Relaxed structures: ZrMnCoSn

Superlattices of ZrMnCoSn and ZrMnCoPb were built with (110) interfaces. Each has n planes of Sn and then n of Pb, and n was varied. Each stands free: its atoms and lattice relaxed, so the two kinds of layer share one in-plane lattice. The two pure crystals are given unstrained, in the same structure.

Zr2Mn2Co2SnPb (P-4m2), 1 + 1 superlattice, spin-polarized, not the ground state, relaxed in PBEsol (doubtful: the cells may be in different spin or electronic states, so their differences needn't come from the stated change):
{"group": "P-4m2", "cell": {"a": 4.475, "c": 6.326}, "sites": [["Co", "2g", 0, 0.5, 0.2351], ["Mn", "2g", 0, 0.5, 0.7571], ["Pb", "1d", 0, 0, 0.5], ["Sn", "1b", 0.5, 0.5, 0], ["Zr", "1a", 0, 0, 0], ["Zr", "1c", 0.5, 0.5, 0.5]]}

Zr2Mn2Co2SnPb (P-4m2), 1 + 1 superlattice, spin-polarized, not the ground state, relaxed in r2SCAN+rVV10 (doubtful: the cells may be in different spin or electronic states, so their differences needn't come from the stated change):
{"group": "P-4m2", "cell": {"a": 4.528, "c": 6.501}, "sites": [["Co", "2g", 0, 0.5, 0.2373], ["Mn", "2g", 0, 0.5, 0.7553], ["Pb", "1d", 0, 0, 0.5], ["Sn", "1b", 0.5, 0.5, 0], ["Zr", "1a", 0, 0, 0], ["Zr", "1c", 0.5, 0.5, 0.5]]}

Zr2Mn2Co2SnPb (Pmn21), 2 + 2 superlattice, spin-polarized, relaxed in PBEsol (doubtful: the cells may be in different spin or electronic states, so their differences needn't come from the stated change):
{"group": "Pmn2_1", "cell": {"a": 4.449, "b": 8.938, "c": 6.227}, "sites": [["Co", "2a", 0, 0.1319, 0.7395], ["Co", "2a", 0, 0.6185, 0.7549], ["Mn", "2a", 0, 0.1278, 0.2573], ["Mn", "2a", 0, 0.6219, 0.2464], ["Pb", "2a", 0, 0.871, 0.5008], ["Sn", "2a", 0, 0.3787, 0.4998], ["Zr", "2a", 0, 0.3789, 0.9964], ["Zr", "2a", 0, 0.8704, 0.0049]]}

Zr2Mn2Co2SnPb (Pmn21), 2 + 2 superlattice, spin-polarized, relaxed in r2SCAN+rVV10 (doubtful: the cells may be in different spin or electronic states, so their differences needn't come from the stated change):
{"group": "Pmn2_1", "cell": {"a": 4.568, "b": 9.121, "c": 6.405}, "sites": [["Co", "2a", 0, 0.1358, 0.7438], ["Co", "2a", 0, 0.6195, 0.7574], ["Mn", "2a", 0, 0.1291, 0.2569], ["Mn", "2a", 0, 0.6248, 0.2434], ["Pb", "2a", 0, 0.8746, 0.5024], ["Sn", "2a", 0, 0.3791, 0.4973], ["Zr", "2a", 0, 0.3764, 0.9968], ["Zr", "2a", 0, 0.8731, 0.002]]}

ZrMnCoPb (F-43m), spin-polarized, not the ground state, relaxed in PBEsol (doubtful: the cells may be in different spin or electronic states, so their differences needn't come from the stated change):
{"group": "F-43m", "cell": {"a": 6.386}, "sites": [["Co", "4d", 0.25, 0.25, 0.75], ["Mn", "4c", 0.25, 0.25, 0.25], ["Pb", "4b", 0, 0, 0.5], ["Zr", "4a", 0, 0, 0]]}

ZrMnCoPb (F-43m), spin-polarized, not the ground state, relaxed in r2SCAN+rVV10 (doubtful: the cells may be in different spin or electronic states, so their differences needn't come from the stated change):
{"group": "F-43m", "cell": {"a": 6.485}, "sites": [["Co", "4d", 0.25, 0.25, 0.75], ["Mn", "4c", 0.25, 0.25, 0.25], ["Pb", "4b", 0, 0, 0.5], ["Zr", "4a", 0, 0, 0]]}
